Relaxed structures: ZnCN2

Biaxial strain was applied to ZnCN2 in the (11-20) plane. Positive strain is tensile. Indices refer to the conventional cell of the ordered crystal (R-3m). The atoms and the rest of the lattice relaxed, so that the only stress is the imposed one.

ZnCN2 (R-3m), relaxed in PBEsol (Quantum ESPRESSO):
{"group": "R-3m", "cell": {"a": 3.221, "c": 13.997}, "sites": [["C", "3b", 0, 0, 0.5], ["N", "6c", 0, 0, 0.4119], ["Zn", "3a", 0, 0, 0]]}

ZnCN2 (R-3m), relaxed in PBEsol+U (VASP):
{"group": "R-3m", "cell": {"a": 3.171, "c": 13.914}, "sites": [["C", "3b", 0, 0, 0.5], ["N", "6c", 0, 0, 0.4114], ["Zn", "3a", 0, 0, 0]]}

ZnCN2 (R-3m), relaxed in mBEEF (VASP):
{"group": "R-3m", "cell": {"a": 3.281, "c": 14.019}, "sites": [["C", "3b", 0, 0, 0.5], ["N", "6c", 0, 0, 0.4126], ["Zn", "3a", 0, 0, 0]]}

ZnCN2 (R-3m), relaxed in vdW-DF-cx (SIESTA):
{"group": "R-3m", "cell": {"a": 3.231, "c": 14.164}, "sites": [["C", "3b", 0, 0, 0.5], ["N", "6c", 0, 0, 0.4112], ["Zn", "3a", 0, 0, 0]]}

ZnCN2 (R-3m), -0.8% biaxial strain in the (11-20) plane, relaxed in PBEsol (Quantum ESPRESSO):
{"group": "C2/m", "cell": {"a": 5.534, "b": 3.248, "c": 4.982, "beta": 111.73}, "sites": [["C", "2d", 0, 0.5, 0.5], ["N", "4i", 0.0891, 0.5, 0.7661], ["Zn", "2a", 0, 0, 0]]}

ZnCN2 (R-3m), -0.8% biaxial strain in the (11-20) plane, relaxed in PBEsol+U (VASP):
{"group": "C2/m", "cell": {"a": 5.448, "b": 3.195, "c": 4.946, "beta": 111.54}, "sites": [["C", "2d", 0, 0.5, 0.5], ["N", "4i", 0.0897, 0.5, 0.7675], ["Zn", "2a", 0, 0, 0]]}

ZnCN2 (R-3m), -0.8% biaxial strain in the (11-20) plane, relaxed in r2SCAN (VASP):
{"group": "C2/m", "cell": {"a": 5.567, "b": 3.265, "c": 4.995, "beta": 111.81}, "sites": [["C", "2d", 0, 0.5, 0.5], ["N", "4i", 0.0887, 0.5, 0.7645], ["Zn", "2a", 0, 0, 0]]}

ZnCN2 (R-3m), -0.8% biaxial strain in the (11-20) plane, relaxed in mBEEF (VASP):
{"group": "C2/m", "cell": {"a": 5.637, "b": 3.323, "c": 5.002, "beta": 112.06}, "sites": [["C", "2d", 0, 0.5, 0.5], ["N", "4i", 0.0886, 0.5, 0.764], ["Zn", "2a", 0, 0, 0]]}

ZnCN2 (R-3m), -0.8% biaxial strain in the (11-20) plane, relaxed in vdW-DF-cx (SIESTA):
{"group": "C2/m", "cell": {"a": 5.551, "b": 3.252, "c": 5.036, "beta": 111.56}, "sites": [["C", "2d", 0, 0.5, 0.5], ["N", "4i", 0.0893, 0.5, 0.7682], ["Zn", "2a", 0, 0, 0]]}

ZnCN2 (R-3m), -1.6% biaxial strain in the (11-20) plane, relaxed in PBEsol (Quantum ESPRESSO):
{"group": "C2/m", "cell": {"a": 5.489, "b": 3.277, "c": 4.942, "beta": 111.73}, "sites": [["C", "2d", 0, 0.5, 0.5], ["N", "4i", 0.0899, 0.5, 0.7679], ["Zn", "2a", 0, 0, 0]]}

ZnCN2 (R-3m), -1.6% biaxial strain in the (11-20) plane, relaxed in PBEsol+U (VASP):
{"group": "C2/m", "cell": {"a": 5.404, "b": 3.222, "c": 4.906, "beta": 111.54}, "sites": [["C", "2d", 0, 0.5, 0.5], ["N", "4i", 0.0906, 0.5, 0.7693], ["Zn", "2a", 0, 0, 0]]}

ZnCN2 (R-3m), -1.6% biaxial strain in the (11-20) plane, relaxed in r2SCAN (VASP):
{"group": "C2/m", "cell": {"a": 5.522, "b": 3.294, "c": 4.955, "beta": 111.81}, "sites": [["C", "2d", 0, 0.5, 0.5], ["N", "4i", 0.0897, 0.5, 0.7663], ["Zn", "2a", 0, 0, 0]]}

ZnCN2 (R-3m), -1.6% biaxial strain in the (11-20) plane, relaxed in mBEEF (VASP):
{"group": "C2/m", "cell": {"a": 5.591, "b": 3.349, "c": 4.962, "beta": 112.06}, "sites": [["C", "2d", 0, 0.5, 0.5], ["N", "4i", 0.09, 0.5, 0.7658], ["Zn", "2a", 0, 0, 0]]}

ZnCN2 (R-3m), -1.6% biaxial strain in the (11-20) plane, relaxed in vdW-DF-cx (SIESTA):
{"group": "C2/m", "cell": {"a": 5.506, "b": 3.28, "c": 4.995, "beta": 111.56}, "sites": [["C", "2d", 0, 0.5, 0.5], ["N", "4i", 0.09, 0.5, 0.77], ["Zn", "2a", 0, 0, 0]]}

ZnCN2 (R-3m), -2.4% biaxial strain in the (11-20) plane, relaxed in PBEsol (Quantum ESPRESSO):
{"group": "C2/m", "cell": {"a": 5.445, "b": 3.309, "c": 4.902, "beta": 111.73}, "sites": [["C", "2d", 0, 0.5, 0.5], ["N", "4i", 0.0906, 0.5, 0.7698], ["Zn", "2a", 0, 0, 0]]}

ZnCN2 (R-3m), -2.4% biaxial strain in the (11-20) plane, relaxed in PBEsol+U (VASP):
{"group": "C2/m", "cell": {"a": 5.36, "b": 3.251, "c": 4.867, "beta": 111.54}, "sites": [["C", "2d", 0, 0.5, 0.5], ["N", "4i", 0.0914, 0.5, 0.7711], ["Zn", "2a", 0, 0, 0]]}

ZnCN2 (R-3m), -2.4% biaxial strain in the (11-20) plane, relaxed in r2SCAN (VASP):
{"group": "C2/m", "cell": {"a": 5.477, "b": 3.324, "c": 4.915, "beta": 111.81}, "sites": [["C", "2d", 0, 0.5, 0.5], ["N", "4i", 0.0905, 0.5, 0.7681], ["Zn", "2a", 0, 0, 0]]}

ZnCN2 (R-3m), -2.4% biaxial strain in the (11-20) plane, relaxed in mBEEF (VASP):
{"group": "C2/m", "cell": {"a": 5.546, "b": 3.381, "c": 4.922, "beta": 112.06}, "sites": [["C", "2d", 0, 0.5, 0.5], ["N", "4i", 0.0914, 0.5, 0.7676], ["Zn", "2a", 0, 0, 0]]}

ZnCN2 (R-3m), -2.4% biaxial strain in the (11-20) plane, relaxed in vdW-DF-cx (SIESTA):
{"group": "C2/m", "cell": {"a": 5.461, "b": 3.309, "c": 4.955, "beta": 111.56}, "sites": [["C", "2d", 0, 0.5, 0.5], ["N", "4i", 0.0893, 0.5, 0.7718], ["Zn", "2a", 0, 0, 0]]}

ZnCN2 (R-3m), -2.4% biaxial strain in the (11-20) plane, other dimensions held, relaxed in PBEsol (Quantum ESPRESSO):
{"group": "C2/m", "cell": {"a": 5.445, "b": 3.221, "c": 4.902, "beta": 111.73}, "sites": [["C", "2d", 0, 0.5, 0.5], ["N", "4i", 0.0894, 0.5, 0.7693], ["Zn", "2a", 0, 0, 0]]}

ZnCN2 (R-3m), -2.4% biaxial strain in the (11-20) plane, other dimensions held, relaxed in r2SCAN (VASP):
{"group": "C2/m", "cell": {"a": 5.477, "b": 3.24, "c": 4.915, "beta": 111.81}, "sites": [["C", "2d", 0, 0.5, 0.5], ["N", "4i", 0.0891, 0.5, 0.7676], ["Zn", "2a", 0, 0, 0]]}

ZnCN2 (R-3m), -2.4% biaxial strain in the (11-20) plane, other dimensions held, relaxed in mBEEF (VASP):
{"group": "C2/m", "cell": {"a": 5.546, "b": 3.281, "c": 4.922, "beta": 112.06}, "sites": [["C", "2d", 0, 0.5, 0.5], ["N", "4i", 0.0892, 0.5, 0.7671], ["Zn", "2a", 0, 0, 0]]}

ZnCN2 (R-3m), -2.4% biaxial strain in the (11-20) plane, other dimensions held, relaxed in vdW-DF-cx (SIESTA):
{"group": "C2/m", "cell": {"a": 5.461, "b": 3.231, "c": 4.955, "beta": 111.56}, "sites": [["C", "2d", 0, 0.5, 0.5], ["N", "4i", 0.0891, 0.5, 0.7713], ["Zn", "2a", 0, 0, 0]]}
